Computed properties of Co3ZnN (Pm-3m)

Co3ZnN was modelled from Ni3ZnC (Pm-3m) by replacing C by N, then replacing Ni by Co.

PBE: plane-wave DFT (VASP), gave the structure
MACE-MPA-0: machine-learned potential, relaxed for itself
r2SCAN: meta-GGA DFT (VASP), at the PBE geometry
PBEsol: plane-wave DFT (GPAW), at the PBE geometry

Computing times, on virtual CPUs of a shared server
Method | k-points | One run
PBE (VASP) | 11×11×11 | not given
PBEsol (GPAW) | 11×11×11 | 8.8 min on 2 CPUs
r2SCAN (VASP) | 11×11×11 | not given
MACE-MPA-0 | n/a | under 1 s on 1 CPU
One run is the wall time to compute the 5-atom cell from scratch, at fixed geometry with those k-points, plus any analysis of its bands, orbitals and charges, which differs between methods.

The density of states is a broadened average over interpolated bands, and can be 20% or more from the value at the Fermi level itself. Bulk Co3ZnN was computed with parallel spins. At its relaxed geometry under PBE, the lower of two antiparallel starts ends about 35 meV per magnetic atom higher, and no other order was tried.

{"space_group": "Pm-3m (No. 221)", "abc_angstrom": [3.743, 3.743, 3.743], "angles": [90, 90, 90], "sites": [["N", "1b", 0.5, 0.5, 0.5], ["Co", "3c", 0, 0.5, 0.5], ["Zn", "1a", 0, 0, 0]]}

Formation energy (eV/atom): PBE gives −0.107, MACE-MPA-0 gives −0.102
Spin moment per atom (μB): PBE gives 0.58, r2SCAN gives 0.73, PBEsol gives 0.57
Volume per atom (Å³): PBE gives 10.49, MACE-MPA-0 gives 10.39
Bulk modulus (GPa): MACE-MPA-0 gives 219
Density of states at E_F (states/eV per atom): PBE gives 0.86, r2SCAN gives 0.52, PBEsol gives 0.96
Highest phonon at Γ (cm⁻¹): PBE gives 580, MACE-MPA-0 gives 447

It has no band gap in PBE, and the states at the Fermi level are mainly Co d.

The measured lattice constant a is 3.764 Å (quoted by Dugu et al., 2025), while PBE gives 3.743 Å. The measured volume per atom is 10.67 Å³ (quoted by Dugu et al., 2025), while PBE gives 10.49 Å³.

At 0 K, PBE finds no imaginary vibration at the zone centre.